Crystal record: In3GaAl2P6 (P-4m2)

This crystal was built from In3GaAl2Sb6 (P-4m2; itself made from InAlSb2 by substitution) by replacing Sb by P.

Method
Structure relaxed by PBE in our DFT code. Also run on that structure: the hybrid HSE06 (VASP). Relaxed separately: the machine-learned potential MACE-MPA-0+D3(BJ).

Computing times, on virtual CPUs of a shared Intel Xeon (Granite Rapids) server
Method | k-points | One run
PBE (our DFT code) | 7×7×2 | 86 s on 1 CPU
r2SCAN (our DFT code) | 7×7×2 | 46 s on 1 CPU
HSE06 (VASP) | 4×4×1 | not given
MACE-MPA-0+D3(BJ) | n/a | under 1 s on 1 CPU
One run is the wall time to compute the 12-atom cell from scratch, at fixed geometry with those k-points, plus any analysis of its bands, orbitals and charges, which differs between methods.

The formation energy's elemental references include orthorhombic P. The hardness isn't simulated, but is estimated as 0.151 times the shear modulus, by Teter's empirical rule. In tests on known covalent crystals, that was typically within 20% of the measured hardness, and at times 50% off. It leaves out the hardening of real samples by alloying, dopants and other defects.

Structure
The crystal is tetragonal (P-4m2). Its primitive cell in extended XYZ format, in Å:
12
Lattice="0 -4.0442 0 4.0442 0 0 0 0 17.228" pbc="T T T"
Al 0 0 14.362
Al 0 0 2.866
Ga 0 0 8.614
In 2.022 -2.022 0
In 2.022 -2.022 5.733
In 2.022 -2.022 11.495
P 0 -2.022 15.663
P 2.022 0 1.565
P 0 -2.022 4.168
P 2.022 0 7.293
P 0 -2.022 9.935
P 2.022 0 13.06

Stability
At 0 K, PBE finds no imaginary vibration at the zone centre.

Properties
Property | PBE | HSE06 | MACE-MPA-0+D3(BJ)
Band gap (eV) | 1.26 | 2.10 | n/a
Formation energy (eV/atom) | −0.388 | n/a | −0.340
Volume per atom (Å³) | 23.48 | n/a | 22.96
Bulk modulus (GPa) | 69 | n/a | 88
Vickers hardness estimate (GPa) | 5.8 | n/a | 5.9
Harmonic-mean electron mass (m_e) | 0.119 | n/a | n/a

In PBE the gap is direct; the valence edge is mainly P p; the conduction edge is mainly P s and In s.